Relaxed structures: Mg2CdZn2O5

In Mg2CdZn2O5, every O atom was replaced by S, Se or Te. Each began in the structure of Mg2CdZn2O5, and the atoms and the lattice relaxed within its symmetry.

Mg2CdZn2O5 (Imm2), relaxed in PBEsol (our DFT code):
{"group": "Imm2", "cell": {"a": 3.286, "b": 3.288, "c": 23.329}, "sites": [["Cd", "2a", 0, 0, 0.5996], ["Mg", "2a", 0, 0, 0.2077], ["Mg", "2a", 0, 0, 0.8035], ["O", "2b", 0, 0.5, 0.0384], ["O", "2b", 0, 0.5, 0.2557], ["O", "2b", 0, 0.5, 0.4446], ["O", "2b", 0, 0.5, 0.6609], ["O", "2b", 0, 0.5, 0.8503], ["Zn", "2a", 0, 0, 0.3975], ["Zn", "2a", 0, 0, 0.9916]]}

Mg2CdZn2O5 (Imm2), relaxed in r2SCAN+D3(BJ)-ATM (our DFT code):
{"group": "Imm2", "cell": {"a": 3.274, "b": 3.277, "c": 23.332}, "sites": [["Cd", "2a", 0, 0, 0.5999], ["Mg", "2a", 0, 0, 0.2082], ["Mg", "2a", 0, 0, 0.8033], ["O", "2b", 0, 0.5, 0.0384], ["O", "2b", 0, 0.5, 0.2559], ["O", "2b", 0, 0.5, 0.4443], ["O", "2b", 0, 0.5, 0.6617], ["O", "2b", 0, 0.5, 0.8497], ["Zn", "2a", 0, 0, 0.3972], ["Zn", "2a", 0, 0, 0.9914]]}

Mg2CdZn2O5 (Imm2), relaxed in vdW-DF-C09 (SIESTA):
{"group": "Imm2", "cell": {"a": 3.309, "b": 3.311, "c": 23.362}, "sites": [["Cd", "2b", 0, 0.5, 0.599], ["Mg", "2b", 0, 0.5, 0.2077], ["Mg", "2b", 0, 0.5, 0.8041], ["O", "2a", 0, 0, 0.0377], ["O", "2a", 0, 0, 0.2561], ["O", "2a", 0, 0, 0.4446], ["O", "2a", 0, 0, 0.6607], ["O", "2a", 0, 0, 0.8509], ["Zn", "2b", 0, 0.5, 0.398], ["Zn", "2b", 0, 0.5, 0.9911]]}

Mg2CdZn2S5 (Imm2), relaxed in PBEsol (our DFT code):
{"group": "Imm2", "cell": {"a": 3.92, "b": 3.923, "c": 28.03}, "sites": [["Cd", "2a", 0, 0, 0.4048], ["Mg", "2a", 0, 0, 0.1945], ["Mg", "2a", 0, 0, 0.7979], ["S", "2b", 0, 0.5, 0.0514], ["S", "2b", 0, 0.5, 0.2461], ["S", "2b", 0, 0.5, 0.4603], ["S", "2b", 0, 0.5, 0.6429], ["S", "2b", 0, 0.5, 0.8491], ["Zn", "2a", 0, 0, 0.0058], ["Zn", "2a", 0, 0, 0.5972]]}

Mg2CdZn2S5 (Imm2), relaxed in r2SCAN+D3(BJ)-ATM (our DFT code):
{"group": "Imm2", "cell": {"a": 3.925, "b": 3.928, "c": 28.058}, "sites": [["Cd", "2b", 0, 0.5, 0.4043], ["Mg", "2b", 0, 0.5, 0.1948], ["Mg", "2b", 0, 0.5, 0.7973], ["S", "2a", 0, 0, 0.0518], ["S", "2a", 0, 0, 0.2459], ["S", "2a", 0, 0, 0.4604], ["S", "2a", 0, 0, 0.6437], ["S", "2a", 0, 0, 0.848], ["Zn", "2b", 0, 0.5, 0.0061], ["Zn", "2b", 0, 0.5, 0.5977]]}

Mg2CdZn2Se5 (Imm2), relaxed in PBEsol (our DFT code):
{"group": "Imm2", "cell": {"a": 4.116, "b": 4.12, "c": 29.407}, "sites": [["Cd", "2a", 0, 0, 0.4047], ["Mg", "2a", 0, 0, 0.1948], ["Mg", "2a", 0, 0, 0.7984], ["Se", "2b", 0, 0.5, 0.051], ["Se", "2b", 0, 0.5, 0.2465], ["Se", "2b", 0, 0.5, 0.4596], ["Se", "2b", 0, 0.5, 0.643], ["Se", "2b", 0, 0.5, 0.8497], ["Zn", "2a", 0, 0, 0.0052], ["Zn", "2a", 0, 0, 0.5971]]}

Mg2CdZn2Se5 (Imm2), relaxed in r2SCAN+D3(BJ)-ATM (our DFT code):
{"group": "Imm2", "cell": {"a": 4.119, "b": 4.122, "c": 29.416}, "sites": [["Cd", "2b", 0, 0.5, 0.4043], ["Mg", "2b", 0, 0.5, 0.1951], ["Mg", "2b", 0, 0.5, 0.7978], ["Se", "2a", 0, 0, 0.0514], ["Se", "2a", 0, 0, 0.2463], ["Se", "2a", 0, 0, 0.4596], ["Se", "2a", 0, 0, 0.6437], ["Se", "2a", 0, 0, 0.8487], ["Zn", "2b", 0, 0.5, 0.0055], ["Zn", "2b", 0, 0.5, 0.5976]]}

Mg2CdZn2Se5 (Imm2), relaxed in vdW-DF-C09 (SIESTA):
{"group": "Imm2", "cell": {"a": 4.16, "b": 4.166, "c": 29.492}, "sites": [["Cd", "2b", 0, 0.5, 0.4044], ["Mg", "2b", 0, 0.5, 0.1951], ["Mg", "2b", 0, 0.5, 0.7983], ["Se", "2a", 0, 0, 0.0511], ["Se", "2a", 0, 0, 0.2466], ["Se", "2a", 0, 0, 0.459], ["Se", "2a", 0, 0, 0.6437], ["Se", "2a", 0, 0, 0.8494], ["Zn", "2b", 0, 0.5, 0.0049], ["Zn", "2b", 0, 0.5, 0.5975]]}

Mg2CdZn2Te5 (Imm2), relaxed in PBEsol (our DFT code):
{"group": "Imm2", "cell": {"a": 4.44, "b": 4.446, "c": 31.665}, "sites": [["Cd", "2a", 0, 0, 0.4053], ["Mg", "2a", 0, 0, 0.1947], ["Mg", "2a", 0, 0, 0.7996], ["Te", "2b", 0, 0.5, 0.0502], ["Te", "2b", 0, 0.5, 0.2471], ["Te", "2b", 0, 0.5, 0.4588], ["Te", "2b", 0, 0.5, 0.6421], ["Te", "2b", 0, 0.5, 0.8517], ["Zn", "2a", 0, 0, 0.0044], ["Zn", "2a", 0, 0, 0.5962]]}

Mg2CdZn2Te5 (Imm2), relaxed in r2SCAN+D3(BJ)-ATM (our DFT code):
{"group": "Imm2", "cell": {"a": 4.449, "b": 4.455, "c": 31.737}, "sites": [["Cd", "2b", 0, 0.5, 0.4049], ["Mg", "2b", 0, 0.5, 0.195], ["Mg", "2b", 0, 0.5, 0.7991], ["Te", "2a", 0, 0, 0.0505], ["Te", "2a", 0, 0, 0.2469], ["Te", "2a", 0, 0, 0.4588], ["Te", "2a", 0, 0, 0.6428], ["Te", "2a", 0, 0, 0.8508], ["Zn", "2b", 0, 0.5, 0.0046], ["Zn", "2b", 0, 0.5, 0.5967]]}
